Relaxed structures: ScIn2AlN4

A uniaxial stress strained ScIn2AlN4 along [001]. Positive strain is tensile. Indices refer to the conventional cell of the ordered crystal (Cmmm). On the tetragonal axes of the simpler crystal in which Al and Sc aren't told apart, [001] is of the type <100>. The atoms and the rest of the lattice relaxed, so that the only stress is the imposed one.

ScIn2AlN4 (Cmmm), -1% uniaxial strain along [001], relaxed in r2SCAN (VASP):
{"group": "Cmmm", "cell": {"a": 6.354, "b": 9.005, "c": 3.16}, "sites": [["Al", "2d", 0, 0, 0.5], ["In", "4e", 0.25, 0.25, 0], ["N", "4g", 0.2402, 0, 0], ["N", "4j", 0, 0.2349, 0.5], ["Sc", "2c", 0, 0.5, 0.5]]}

ScIn2AlN4 (Cmmm), -1% uniaxial strain along [001], relaxed in PBEsol (Quantum ESPRESSO):
{"group": "Cmmm", "cell": {"a": 6.332, "b": 8.985, "c": 3.149}, "sites": [["Al", "2d", 0, 0, 0.5], ["In", "4e", 0.25, 0.25, 0], ["N", "4g", 0.242, 0, 0], ["N", "4j", 0, 0.2348, 0.5], ["Sc", "2c", 0, 0.5, 0.5]]}

ScIn2AlN4 (Cmmm), -1% uniaxial strain along [001], relaxed in LDA (VASP):
{"group": "Cmmm", "cell": {"a": 6.287, "b": 8.917, "c": 3.126}, "sites": [["Al", "2d", 0, 0, 0.5], ["In", "4e", 0.25, 0.25, 0], ["N", "4g", 0.2415, 0, 0], ["N", "4j", 0, 0.235, 0.5], ["Sc", "2c", 0, 0.5, 0.5]]}

ScIn2AlN4 (Cmmm), -2% uniaxial strain along [001], relaxed in r2SCAN (VASP):
{"group": "Cmmm", "cell": {"a": 6.356, "b": 9.045, "c": 3.128}, "sites": [["Al", "2d", 0, 0, 0.5], ["In", "4e", 0.25, 0.25, 0], ["N", "4g", 0.2393, 0, 0], ["N", "4j", 0, 0.2355, 0.5], ["Sc", "2c", 0, 0.5, 0.5]]}

ScIn2AlN4 (Cmmm), -2% uniaxial strain along [001], relaxed in PBEsol (Quantum ESPRESSO):
{"group": "Cmmm", "cell": {"a": 6.337, "b": 9.021, "c": 3.117}, "sites": [["Al", "2d", 0, 0, 0.5], ["In", "4e", 0.25, 0.25, 0], ["N", "4g", 0.2414, 0, 0], ["N", "4j", 0, 0.2349, 0.5], ["Sc", "2c", 0, 0.5, 0.5]]}

ScIn2AlN4 (Cmmm), -2% uniaxial strain along [001], relaxed in LDA (VASP):
{"group": "Cmmm", "cell": {"a": 6.293, "b": 8.952, "c": 3.094}, "sites": [["Al", "2d", 0, 0, 0.5], ["In", "4e", 0.25, 0.25, 0], ["N", "4g", 0.2408, 0, 0], ["N", "4j", 0, 0.2352, 0.5], ["Sc", "2c", 0, 0.5, 0.5]]}

ScIn2AlN4 (Cmmm), -3% uniaxial strain along [001], relaxed in r2SCAN (VASP):
{"group": "Cmmm", "cell": {"a": 6.359, "b": 9.084, "c": 3.096}, "sites": [["Al", "2d", 0, 0, 0.5], ["In", "4e", 0.25, 0.25, 0], ["N", "4g", 0.2384, 0, 0], ["N", "4j", 0, 0.2361, 0.5], ["Sc", "2c", 0, 0.5, 0.5]]}

ScIn2AlN4 (Cmmm), -3% uniaxial strain along [001], relaxed in PBEsol (Quantum ESPRESSO):
{"group": "Cmmm", "cell": {"a": 6.343, "b": 9.056, "c": 3.086}, "sites": [["Al", "2d", 0, 0, 0.5], ["In", "4e", 0.25, 0.25, 0], ["N", "4g", 0.2408, 0, 0], ["N", "4j", 0, 0.2352, 0.5], ["Sc", "2c", 0, 0.5, 0.5]]}

ScIn2AlN4 (Cmmm), -3% uniaxial strain along [001], relaxed in LDA (VASP):
{"group": "Cmmm", "cell": {"a": 6.3, "b": 8.985, "c": 3.062}, "sites": [["Al", "2d", 0, 0, 0.5], ["In", "4e", 0.25, 0.25, 0], ["N", "4g", 0.2402, 0, 0], ["N", "4j", 0, 0.2355, 0.5], ["Sc", "2c", 0, 0.5, 0.5]]}

ScIn2AlN4 (Cmmm), -3% uniaxial strain along [001], other dimensions held, relaxed in r2SCAN (VASP):
{"group": "Cmmm", "cell": {"a": 6.354, "b": 8.965, "c": 3.096}, "sites": [["Al", "2d", 0, 0, 0.5], ["In", "4e", 0.25, 0.25, 0], ["N", "4g", 0.2385, 0, 0], ["N", "4j", 0, 0.236, 0.5], ["Sc", "2c", 0, 0.5, 0.5]]}

ScIn2AlN4 (Cmmm), -3% uniaxial strain along [001], other dimensions held, relaxed in PBEsol (Quantum ESPRESSO):
{"group": "Cmmm", "cell": {"a": 6.329, "b": 8.949, "c": 3.086}, "sites": [["Al", "2d", 0, 0, 0.5], ["In", "4e", 0.25, 0.25, 0], ["N", "4g", 0.2406, 0, 0], ["N", "4j", 0, 0.2355, 0.5], ["Sc", "2c", 0, 0.5, 0.5]]}

ScIn2AlN4 (Cmmm), -3% uniaxial strain along [001], other dimensions held, relaxed in LDA (VASP):
{"group": "Cmmm", "cell": {"a": 6.283, "b": 8.881, "c": 3.062}, "sites": [["Al", "2d", 0, 0, 0.5], ["In", "4e", 0.25, 0.25, 0], ["N", "4g", 0.24, 0, 0], ["N", "4j", 0, 0.2357, 0.5], ["Sc", "2c", 0, 0.5, 0.5]]}
